Computed properties of Mn2CrTiS6 (R3)

This crystal was modelled from Mn2CrGeS6 (R3) by replacing Ge by Ti.

We optimised the atoms and lattice with plane-wave r2SCAN in our DFT code, keeping the symmetry. We then ran the hybrid HSE06 (our DFT code) on the result. For comparison we relaxed it with PBEsol (our DFT code).

Computing times, on virtual CPUs of a shared AMD EPYC server
Method | k-points | One run
r2SCAN (our DFT code) | 6×6×6 | 2.9 min on 1 CPU
r2SCAN (VASP) | 6×6×6 | not given
PBEsol (our DFT code) | 6×6×6 | 1.7 min on 1 CPU
HISS (our DFT code) | 4×4×4 | 2.9 min on 4 CPUs
HSE06 (our DFT code) | 6×6×6 | 6.7 min on 8 CPUs
PBEsol+DMFT (w2dynamics) | 8×8×8 | not given
One run is the wall time to compute the 10-atom cell from scratch, at fixed geometry with those k-points, plus any analysis of its bands, orbitals and charges, which differs between methods. DMFT's k-points and times are for primitive cells, which can have fewer atoms, and one run covers its bands and all the iterations of its loop.

r2SCAN tends to overstate a metal's moments. The formation energy's elemental references include antiferromagnetic fcc Mn and the S8 molecule. HSE06 tends to make a metal's bands too wide and its moments too large, so a GGA is often nearer to measurement. The density of states is a broadened average over interpolated bands, and can be 20% or more from the value at the Fermi level itself. Bulk Mn2CrTiS6 was computed with parallel spins. At its relaxed geometry under PBEsol, the lower of two antiparallel starts ends about 75 meV per magnetic atom lower, so the moment, gap and stability given are not the ground state's. That test may not hold for r2SCAN, which finds much larger moments.

The crystal is trigonal (R3). Its primitive cell in POSCAR format:
Mn2CrTiS6
1.0
-5.5403 3.0638 1.7689
-5.5403 0 -3.5378
-5.5403 -3.0638 1.7689
S Cr Mn Ti
6 1 2 1
Direct
0.5895 0.2174 0.9138
0.2174 0.9138 0.5895
0.9138 0.5895 0.2174
0.7145 0.089 0.4123
0.089 0.4123 0.7145
0.4123 0.7145 0.089
0.3135 0.3135 0.3135
0.001 0.001 0.001
0.5021 0.5021 0.5021
0.8125 0.8125 0.8125

Property | Method and value
Formation energy (eV/atom) | r2SCAN gives −1.125, PBEsol gives −0.851
Spin moment per atom (μB) | r2SCAN gives 1.20, HSE06 gives 1.20, PBEsol gives 0.60
Volume per atom (Å³) | r2SCAN gives 18.02, PBEsol gives 15.27
Density of states at E_F (states/eV per atom) | r2SCAN gives 0.34, HSE06 gives 0.21, PBEsol gives 0.61

It has no band gap in r2SCAN. It has none in HSE06 either. Dynamical mean-field theory (PBEsol+DMFT in w2dynamics; U = 4.5 eV and J = 0.7 eV on Cr d; U = 6 eV and J = 0.76 eV on Mn d; U = 3.7 eV and J = 0.57 eV on Ti d; a static U of 3 eV on S p) describes the paramagnet at 600 K. Such results depend on U and J, and some true Mott insulators stay metals. The paramagnet is a bad metal, in which d electrons of Cr and Mn scatter too strongly to form quasiparticles, so it has no mass enhancement. It has unscreened d moments of up to 3.9 μB.

At 0 K, the machine-learned potential SevenNet-0 finds it unstable against strain.